Relaxed structures: Ti2ZrCo3

In Ti2ZrCo3, a fraction x of the Co atoms was replaced by Rh. Every composition used one cell of 12 atoms with 6 of these sites, and the atoms and the lattice relaxed.

Ti2ZrRh3 (P4/mmm), relaxed in PBEsol:
{"group": "P4/mmm", "cell": {"a": 3.004, "c": 10.19}, "sites": [["Rh", "1d", 0.5, 0.5, 0.5], ["Rh", "2h", 0.5, 0.5, 0.1986], ["Ti", "2g", 0, 0, 0.3413], ["Zr", "1a", 0, 0, 0]]}
